Relaxed structures: TiNbCo4

Biaxial strain was applied to TiNbCo4 in the (001) plane. Positive strain is tensile. The atoms and the rest of the lattice relaxed, so that the only stress is the imposed one.

TiNbCo4 (F-43m), -1.5% biaxial strain in the (001) plane, spin-polarized, relaxed in PBE:
{"group": "I-4m2", "cell": {"a": 4.658, "c": 6.779}, "sites": [["Co", "8i", 0, 0.2515, 0.6254], ["Nb", "2c", 0, 0.5, 0.25], ["Ti", "2a", 0, 0, 0]]}

TiNbCo4 (F-43m), -0.75% biaxial strain in the (001) plane, spin-polarized, relaxed in PBE:
{"group": "I-4m2", "cell": {"a": 4.693, "c": 6.733}, "sites": [["Co", "8i", 0, 0.2514, 0.6256], ["Nb", "2c", 0, 0.5, 0.25], ["Ti", "2a", 0, 0, 0]]}

TiNbCo4 (F-43m), +0.75% biaxial strain in the (001) plane, spin-polarized, relaxed in PBE:
{"group": "I-4m2", "cell": {"a": 4.764, "c": 6.644}, "sites": [["Co", "8i", 0, 0.2512, 0.6258], ["Nb", "2c", 0, 0.5, 0.25], ["Ti", "2a", 0, 0, 0]]}

TiNbCo4 (F-43m), +1.5% biaxial strain in the (001) plane, spin-polarized, relaxed in PBE:
{"group": "I-4m2", "cell": {"a": 4.8, "c": 6.601}, "sites": [["Co", "8i", 0, 0.2511, 0.3741], ["Nb", "2d", 0, 0.5, 0.75], ["Ti", "2a", 0, 0, 0]]}

TiNbCo4 (F-43m), +1.5% biaxial strain in the (001) plane, other dimensions held, spin-polarized, relaxed in PBE:
{"group": "I-4m2", "cell": {"a": 4.8, "c": 6.688}, "sites": [["Co", "8i", 0, 0.2512, 0.3743], ["Nb", "2d", 0, 0.5, 0.75], ["Ti", "2a", 0, 0, 0]]}
